Computed properties of KZnCoH6 (P312)

This crystal was derived from RbZnCoH6 (P312) by replacing Rb by K.

Structure relaxed by PBEsol in the program VASP. Also run on that structure: the hybrid HSE06 (Quantum ESPRESSO) and TASK (GPAW). Relaxed separately: r2SCAN (GPAW).

Computing times, on virtual CPUs of a shared Intel Xeon server
Method | k-points | One run
PBEsol (VASP) | 7×7×4 | not given
r2SCAN (GPAW) | 7×7×4 | 1.8 min on 2 CPUs
TASK (GPAW) | 7×7×4 | 82 s on 2 CPUs
HSE06 (Quantum ESPRESSO) | 4×4×3 | not given
HSEsol (VASP) | 4×4×3 | not given
RPA@r2SCAN (VASP) | n/a | not given
HSE06+BSE (VASP) | 9×9×6 | not given
One run is the wall time to compute the 9-atom cell from scratch, at fixed geometry with those k-points, plus any analysis of its bands, orbitals and charges, which differs between methods. Semilocal runs correct the energies, forces and stresses of HSEsol (VASP) for a coarse k-mesh, and a single run's time leaves them out. The time of a method with +BSE in its name includes its semilocal bands and screening, but not the run whose gap it borrows. The RPA's time for a cell covers about twenty starts of its program, on the primitive cell and several k-meshes, which count as one run.

The HSE06 k-mesh misses a band edge, which was reached by a step of 0.26 eV along the PBEsol bands. The properties listed below are for a state with no moment on Co. TASK is a meta-GGA for band gaps, whose exchange depends strongly on the kinetic energy density, with LDA correlation.

Property | Method and value
Band gap (eV) | PBEsol gives 1.60, HSE06 gives 3.07, r2SCAN gives 2.02, TASK gives 2.61
Formation energy (eV/atom) | PBEsol gives −0.161, r2SCAN gives −0.163
Volume per atom (Å³) | PBEsol gives 10.47, r2SCAN gives 10.62
Mean static permittivity | PBEsol gives 10.9
Bulk modulus (GPa) | PBEsol gives 41, r2SCAN gives 41
Harmonic-mean electron mass (m_e) | PBEsol gives 1.271, r2SCAN gives 1.245, TASK gives 1.255

In PBEsol the gap is indirect; the valence edge is mainly Co d and H s; the conduction edge is mainly Co d. Excitons were added by the Bethe-Salpeter equation (HSE06+BSE, in VASP), on r2SCAN bands moved rigidly to the gap of HSE06. In tests, such excitons' binding energies lay 10 to 90% above those of published calculations. The ions are held still. In a polar crystal their screening weakens the real binding, at times severalfold if it is well under 1 eV. HSE06's gap is often 1 to 3 eV too narrow in a wide-gap crystal, and about 1 eV in a thin film, which puts the excitons too low by as much, and an index up to 15% too high. In HSE06+BSE, the lowest direct exciton's binding energy is 1.50 eV and the lowest bright exciton's energy is 2.77 eV. The binding energy counts from the smallest direct gap, and that exciton is dark or weak.

At 0 K, PBEsol finds no imaginary vibration at the zone centre. The machine-learned potential SevenNet-0+D3(BJ) relaxes the crystal into a higher symmetry, or very nearly so. The RPA's numerical error is about 5 meV per atom in a crystal with a clear gap and 15 in one without, or at times three times that, so it doesn't resolve smaller differences. Its formation energies count from magnetic elements whose own energies can be 0.1 to 0.2 eV per atom off. In RPA@r2SCAN (VASP), at the PBEsol geometry and so with some strain energy, this crystal's formation energy from the elements is −0.076 eV/atom.

data_KZnCoH6
_symmetry_space_group_name_H-M 'P312'
_symmetry_Int_Tables_number 149
_cell_length_a 4.404
_cell_length_b 4.404
_cell_length_c 5.608
_cell_angle_alpha 90
_cell_angle_beta 90
_cell_angle_gamma 120
loop_
_atom_site_label
_atom_site_fract_x
_atom_site_fract_y
_atom_site_fract_z
H1 0.0543 0.3958 0.3333
Co1 0.3333 0.6667 0.5
Zn1 0.6667 0.3333 0.5
K1 0 0 0

K has 6 H at 2.48 Å; Zn has 6 H at 1.84 Å; Co has 6 H at 1.53 Å.